Relaxed structures: RbMg4P2As

A uniaxial stress strained RbMg4P2As along [100]. Positive strain is tensile. Indices refer to the conventional cell of the ordered crystal (P4/mmm). The atoms and the rest of the lattice relaxed, so that the only stress is the imposed one.

RbMg4P2As (P4/mmm), relaxed in LDA (VASP):
{"group": "P4/mmm", "cell": {"a": 4.328, "c": 10.091}, "sites": [["As", "1b", 0, 0, 0.5], ["Mg", "4i", 0, 0.5, 0.3342], ["P", "2h", 0.5, 0.5, 0.2084], ["Rb", "1a", 0, 0, 0]]}

RbMg4P2As (P4/mmm), relaxed in PBEsol+D3(BJ) (SIESTA):
{"group": "P4/mmm", "cell": {"a": 4.325, "c": 9.98}, "sites": [["As", "1b", 0, 0, 0.5], ["Mg", "4i", 0, 0.5, 0.3324], ["P", "2h", 0.5, 0.5, 0.2011], ["Rb", "1a", 0, 0, 0]]}

RbMg4P2As (P4/mmm), +1.2% uniaxial strain along [100], relaxed in HSE06 (our DFT code):
{"group": "Pmmm", "cell": {"a": 4.385, "b": 4.445, "c": 10.431}, "sites": [["As", "1c", 0, 0, 0.5], ["Mg", "2r", 0, 0.5, 0.3393], ["Mg", "2s", 0.5, 0, 0.3376], ["P", "2t", 0.5, 0.5, 0.2196], ["Rb", "1a", 0, 0, 0]]}

RbMg4P2As (P4/mmm), +1.2% uniaxial strain along [100], relaxed in PBEsol (Quantum ESPRESSO):
{"group": "Pmmm", "cell": {"a": 4.368, "b": 4.427, "c": 10.266}, "sites": [["As", "1c", 0, 0, 0.5], ["Mg", "2r", 0, 0.5, 0.337], ["Mg", "2s", 0.5, 0, 0.3351], ["P", "2t", 0.5, 0.5, 0.2132], ["Rb", "1a", 0, 0, 0]]}

RbMg4P2As (P4/mmm), +1.2% uniaxial strain along [100], relaxed in r2SCAN (our DFT code):
{"group": "Pmmm", "cell": {"a": 4.385, "b": 4.444, "c": 10.388}, "sites": [["As", "1c", 0, 0, 0.5], ["Mg", "2r", 0, 0.5, 0.3389], ["Mg", "2s", 0.5, 0, 0.3372], ["P", "2t", 0.5, 0.5, 0.219], ["Rb", "1a", 0, 0, 0]]}

RbMg4P2As (P4/mmm), +1.2% uniaxial strain along [100], relaxed in LDA (VASP):
{"group": "Pmmm", "cell": {"a": 4.321, "b": 4.38, "c": 10.065}, "sites": [["As", "1c", 0, 0, 0.5], ["Mg", "2r", 0, 0.5, 0.3353], ["Mg", "2s", 0.5, 0, 0.3333], ["P", "2t", 0.5, 0.5, 0.2093], ["Rb", "1a", 0, 0, 0]]}

RbMg4P2As (P4/mmm), +1.2% uniaxial strain along [100], relaxed in PBEsol+D3(BJ) (SIESTA):
{"group": "Pmmm", "cell": {"a": 4.317, "b": 4.377, "c": 9.951}, "sites": [["As", "1c", 0, 0, 0.5], ["Mg", "2r", 0, 0.5, 0.3334], ["Mg", "2s", 0.5, 0, 0.3314], ["P", "2t", 0.5, 0.5, 0.2017], ["Rb", "1a", 0, 0, 0]]}

RbMg4P2As (P4/mmm), +2.4% uniaxial strain along [100], relaxed in HSE06 (our DFT code):
{"group": "Pmmm", "cell": {"a": 4.379, "b": 4.497, "c": 10.412}, "sites": [["As", "1c", 0, 0, 0.5], ["Mg", "2r", 0, 0.5, 0.3402], ["Mg", "2s", 0.5, 0, 0.337], ["P", "2t", 0.5, 0.5, 0.2205], ["Rb", "1a", 0, 0, 0]]}

RbMg4P2As (P4/mmm), +2.4% uniaxial strain along [100], relaxed in PBEsol (Quantum ESPRESSO):
{"group": "Pmmm", "cell": {"a": 4.361, "b": 4.48, "c": 10.245}, "sites": [["As", "1c", 0, 0, 0.5], ["Mg", "2r", 0, 0.5, 0.338], ["Mg", "2s", 0.5, 0, 0.3345], ["P", "2t", 0.5, 0.5, 0.2141], ["Rb", "1a", 0, 0, 0]]}

RbMg4P2As (P4/mmm), +2.4% uniaxial strain along [100], relaxed in r2SCAN (our DFT code):
{"group": "Pmmm", "cell": {"a": 4.379, "b": 4.497, "c": 10.368}, "sites": [["As", "1c", 0, 0, 0.5], ["Mg", "2r", 0, 0.5, 0.3398], ["Mg", "2s", 0.5, 0, 0.3367], ["P", "2t", 0.5, 0.5, 0.2199], ["Rb", "1a", 0, 0, 0]]}

RbMg4P2As (P4/mmm), +2.4% uniaxial strain along [100], relaxed in LDA (VASP):
{"group": "Pmmm", "cell": {"a": 4.315, "b": 4.432, "c": 10.041}, "sites": [["As", "1c", 0, 0, 0.5], ["Mg", "2r", 0, 0.5, 0.3363], ["Mg", "2s", 0.5, 0, 0.3326], ["P", "2t", 0.5, 0.5, 0.2102], ["Rb", "1a", 0, 0, 0]]}

RbMg4P2As (P4/mmm), +2.4% uniaxial strain along [100], relaxed in PBEsol+D3(BJ) (SIESTA):
{"group": "Pmmm", "cell": {"a": 4.311, "b": 4.429, "c": 9.922}, "sites": [["As", "1c", 0, 0, 0.5], ["Mg", "2r", 0, 0.5, 0.3343], ["Mg", "2s", 0.5, 0, 0.3305], ["P", "2t", 0.5, 0.5, 0.2024], ["Rb", "1a", 0, 0, 0]]}

RbMg4P2As (P4/mmm), +3.6% uniaxial strain along [100], relaxed in HSE06 (our DFT code):
{"group": "Pmmm", "cell": {"a": 4.374, "b": 4.55, "c": 10.394}, "sites": [["As", "1c", 0, 0, 0.5], ["Mg", "2r", 0, 0.5, 0.341], ["Mg", "2s", 0.5, 0, 0.3366], ["P", "2t", 0.5, 0.5, 0.2215], ["Rb", "1a", 0, 0, 0]]}

RbMg4P2As (P4/mmm), +3.6% uniaxial strain along [100], relaxed in PBEsol (Quantum ESPRESSO):
{"group": "Pmmm", "cell": {"a": 4.356, "b": 4.532, "c": 10.225}, "sites": [["As", "1c", 0, 0, 0.5], ["Mg", "2r", 0, 0.5, 0.3389], ["Mg", "2s", 0.5, 0, 0.3339], ["P", "2t", 0.5, 0.5, 0.2151], ["Rb", "1a", 0, 0, 0]]}

RbMg4P2As (P4/mmm), +3.6% uniaxial strain along [100], relaxed in r2SCAN (our DFT code):
{"group": "Pmmm", "cell": {"a": 4.374, "b": 4.549, "c": 10.35}, "sites": [["As", "1c", 0, 0, 0.5], ["Mg", "2r", 0, 0.5, 0.3406], ["Mg", "2s", 0.5, 0, 0.3362], ["P", "2t", 0.5, 0.5, 0.2209], ["Rb", "1a", 0, 0, 0]]}

RbMg4P2As (P4/mmm), +3.6% uniaxial strain along [100], relaxed in LDA (VASP):
{"group": "Pmmm", "cell": {"a": 4.31, "b": 4.484, "c": 10.018}, "sites": [["As", "1c", 0, 0, 0.5], ["Mg", "2r", 0, 0.5, 0.3372], ["Mg", "2s", 0.5, 0, 0.3321], ["P", "2t", 0.5, 0.5, 0.2111], ["Rb", "1a", 0, 0, 0]]}

RbMg4P2As (P4/mmm), +3.6% uniaxial strain along [100], relaxed in PBEsol+D3(BJ) (SIESTA):
{"group": "Pmmm", "cell": {"a": 4.303, "b": 4.481, "c": 9.9}, "sites": [["As", "1c", 0, 0, 0.5], ["Mg", "2r", 0, 0.5, 0.3354], ["Mg", "2s", 0.5, 0, 0.3297], ["P", "2t", 0.5, 0.5, 0.2032], ["Rb", "1a", 0, 0, 0]]}

RbMg4P2As (P4/mmm), +3.6% uniaxial strain along [100], other dimensions held, relaxed in HSE06 (our DFT code):
{"group": "Pmmm", "cell": {"a": 4.392, "b": 4.55, "c": 10.452}, "sites": [["As", "1c", 0, 0, 0.5], ["Mg", "2r", 0, 0.5, 0.3414], ["Mg", "2s", 0.5, 0, 0.3375], ["P", "2t", 0.5, 0.5, 0.223], ["Rb", "1a", 0, 0, 0]]}

RbMg4P2As (P4/mmm), +3.6% uniaxial strain along [100], other dimensions held, relaxed in PBEsol (Quantum ESPRESSO):
{"group": "Pmmm", "cell": {"a": 4.375, "b": 4.532, "c": 10.289}, "sites": [["As", "1c", 0, 0, 0.5], ["Mg", "2r", 0, 0.5, 0.3394], ["Mg", "2s", 0.5, 0, 0.3351], ["P", "2t", 0.5, 0.5, 0.2169], ["Rb", "1a", 0, 0, 0]]}

RbMg4P2As (P4/mmm), +3.6% uniaxial strain along [100], other dimensions held, relaxed in r2SCAN (our DFT code):
{"group": "Pmmm", "cell": {"a": 4.391, "b": 4.549, "c": 10.409}, "sites": [["As", "1c", 0, 0, 0.5], ["Mg", "2r", 0, 0.5, 0.341], ["Mg", "2s", 0.5, 0, 0.3371], ["P", "2t", 0.5, 0.5, 0.2224], ["Rb", "1a", 0, 0, 0]]}

RbMg4P2As (P4/mmm), +3.6% uniaxial strain along [100], other dimensions held, relaxed in LDA (VASP):
{"group": "Pmmm", "cell": {"a": 4.328, "b": 4.484, "c": 10.091}, "sites": [["As", "1c", 0, 0, 0.5], ["Mg", "2r", 0, 0.5, 0.3377], ["Mg", "2s", 0.5, 0, 0.3332], ["P", "2t", 0.5, 0.5, 0.213], ["Rb", "1a", 0, 0, 0]]}

RbMg4P2As (P4/mmm), +3.6% uniaxial strain along [100], other dimensions held, relaxed in PBEsol+D3(BJ) (SIESTA):
{"group": "Pmmm", "cell": {"a": 4.325, "b": 4.481, "c": 9.98}, "sites": [["As", "1c", 0, 0, 0.5], ["Mg", "2r", 0, 0.5, 0.3359], ["Mg", "2s", 0.5, 0, 0.331], ["P", "2t", 0.5, 0.5, 0.2052], ["Rb", "1a", 0, 0, 0]]}
